Relaxed structures: GeSe3

In GeSe3, every Se atom was replaced by S or Te. Each began in the structure of GeSe3, and the atoms and the lattice relaxed within its symmetry.

GeS3 (P21/m), relaxed in r2SCAN+rVV10 (VASP):
{"group": "P2_1/m", "cell": {"a": 5.373, "b": 3.714, "c": 9.037, "beta": 105.42}, "sites": [["Ge", "2e", 0.1919, 0.75, 0.4117], ["S", "2e", 0.1496, 0.25, 0.1498], ["S", "2e", 0.2127, 0.75, 0.9397], ["S", "2e", 0.2818, 0.25, 0.5961]]}

GeS3 (P21/m), relaxed in rev-vdW-DF2 (VASP):
{"group": "P2_1/m", "cell": {"a": 5.393, "b": 3.738, "c": 9.024, "beta": 105.8}, "sites": [["Ge", "2e", 0.196, 0.75, 0.4122], ["S", "2e", 0.1532, 0.25, 0.1504], ["S", "2e", 0.213, 0.75, 0.9385], ["S", "2e", 0.2865, 0.25, 0.6003]]}

GeTe3 (P21/m), relaxed in rev-vdW-DF2 (VASP):
{"group": "P2_1/m", "cell": {"a": 6.152, "b": 4.195, "c": 9.128, "beta": 92.91}, "sites": [["Ge", "2e", 0.2154, 0.75, 0.6256], ["Te", "2e", 0.2458, 0.25, 0.8543], ["Te", "2e", 0.2476, 0.25, 0.3994], ["Te", "2e", 0.2519, 0.75, 0.1334]]}

GeS3 (P21/m), held on the lattice of GeSe3, relaxed in r2SCAN+rVV10 (VASP):
{"group": "P2_1/m", "cell": {"a": 5.649, "b": 3.914, "c": 9.348, "beta": 106.94}, "sites": [["Ge", "2e", 0.1687, 0.75, 0.4156], ["S", "2e", 0.1388, 0.25, 0.1452], ["S", "2e", 0.206, 0.75, 0.9519], ["S", "2e", 0.2641, 0.25, 0.59]]}

GeS3 (P21/m), held on the lattice of GeSe3, relaxed in rev-vdW-DF2 (VASP):
{"group": "P2_1/m", "cell": {"a": 5.649, "b": 3.938, "c": 9.336, "beta": 107.59}, "sites": [["Ge", "2e", 0.1729, 0.75, 0.4157], ["S", "2e", 0.1412, 0.25, 0.1471], ["S", "2e", 0.2087, 0.75, 0.9526], ["S", "2e", 0.2716, 0.25, 0.5935]]}
